Relaxed structures: Zr2PtNiSn2

In Zr2PtNiSn2, every Zr atom was replaced by Ti or Hf. Each began in the structure of Zr2PtNiSn2, and the atoms and the lattice relaxed within its symmetry.

Ti2PtNiSn2 (R3m), relaxed in PBE (Quantum ESPRESSO):
{"group": "R3m", "cell": {"a": 4.307, "c": 21.139}, "sites": [["Ni", "3a", 0, 0, 0.1238], ["Pt", "3a", 0, 0, 0.6262], ["Sn", "3a", 0, 0, 0.2449], ["Sn", "3a", 0, 0, 0.7544], ["Ti", "3a", 0, 0, 0.0029], ["Ti", "3a", 0, 0, 0.4978]]}

Hf2PtNiSn2 (R3m), relaxed in PBE (Quantum ESPRESSO) (doubtful):
{"group": "R3m", "cell": {"a": 4.434, "c": 21.716}, "sites": [["Hf", "3a", 0, 0, 0.0027], ["Hf", "3a", 0, 0, 0.4978], ["Ni", "3a", 0, 0, 0.1247], ["Pt", "3a", 0, 0, 0.6254], ["Sn", "3a", 0, 0, 0.2459], ["Sn", "3a", 0, 0, 0.7535]]}

Ti2PtNiSn2 (R3m), held on the lattice of Zr2PtNiSn2, relaxed in PBE (Quantum ESPRESSO):
{"group": "R3m", "cell": {"a": 4.445, "c": 21.77}, "sites": [["Ni", "3a", 0, 0, 0.8759], ["Pt", "3a", 0, 0, 0.3741], ["Sn", "3a", 0, 0, 0.2461], ["Sn", "3a", 0, 0, 0.7544], ["Ti", "3a", 0, 0, 0.5016], ["Ti", "3a", 0, 0, 0.9979]]}
